Computed properties of MnCoAlB2 (Amm2)

The starting structure is a calculated one from the Open Quantum Materials Database.

Method
The geometry is from PBEsol (420 eV cutoff) under symmetry constraints. Single-point runs followed with the hybrid HSE06. Values from the machine-learned potential SevenNet-l3i5 and r2SCAN follow a separate relaxation.

Computing times, on virtual CPUs of a shared AMD EPYC server
Method | k-points | One run
PBEsol | 14×13×13 | 68 s on 1 CPU
r2SCAN | 14×13×13 | 61 s on 1 CPU
HSE06 | 13×12×12 | 62 s on 8 CPUs
HSEsol | 13×12×12 | 63 s on 8 CPUs
SevenNet-l3i5 | n/a | under 1 s on 1 CPU
One run is the wall time to compute the 5-atom cell from scratch, at fixed geometry with those k-points, plus any analysis of its bands, orbitals and charges, which differs between methods.

The properties listed below are for a state with no moment on Co or Mn. The formation energy's elemental references include antiferromagnetic fcc Mn. HSE06 tends to make a metal's bands too wide and its moments too large, so a GGA is often nearer to measurement. The density of states is a broadened average over interpolated bands, and can be 20% or more from the value at the Fermi level itself.

Properties
Property | PBEsol | HSE06 | SevenNet-l3i5 | r2SCAN
Formation energy (eV/atom) | −0.459 | n/a | −0.491 | −0.294
Volume per atom (Å³) | 8.88 | n/a | 9.09 | 8.91
Bulk modulus (GPa) | 233 | n/a | 256 | 235
Density of states at E_F (states/eV per atom) | 0.56 | 0.27 | n/a | 0.51
Shear modulus (GPa) | 131 | n/a | 90 | 139
Debye temperature from elasticity (K) | 741 | n/a | 622 | 763
Highest phonon at Γ (cm⁻¹) | 900 | n/a | 776 | 899

It has no band gap in PBEsol, and the states at the Fermi level are mainly Mn d and Co d. It has none in HSE06 or HSEsol either.

Stability
At 0 K, PBEsol finds no imaginary vibration at the zone centre.

Structure
The crystal is orthorhombic (Amm2). Its primitive cell in extended XYZ format, in Å:
5
Lattice="-2.7647 0 0 0 2.8843 0 0 -1.4421 -5.566" pbc="T T T"
B -1.382 0 -4.926
B -1.382 1.442 -3.938
Al -1.382 1.442 -1.662
Mn 0 1.442 -5.56
Co 0 0 -3.313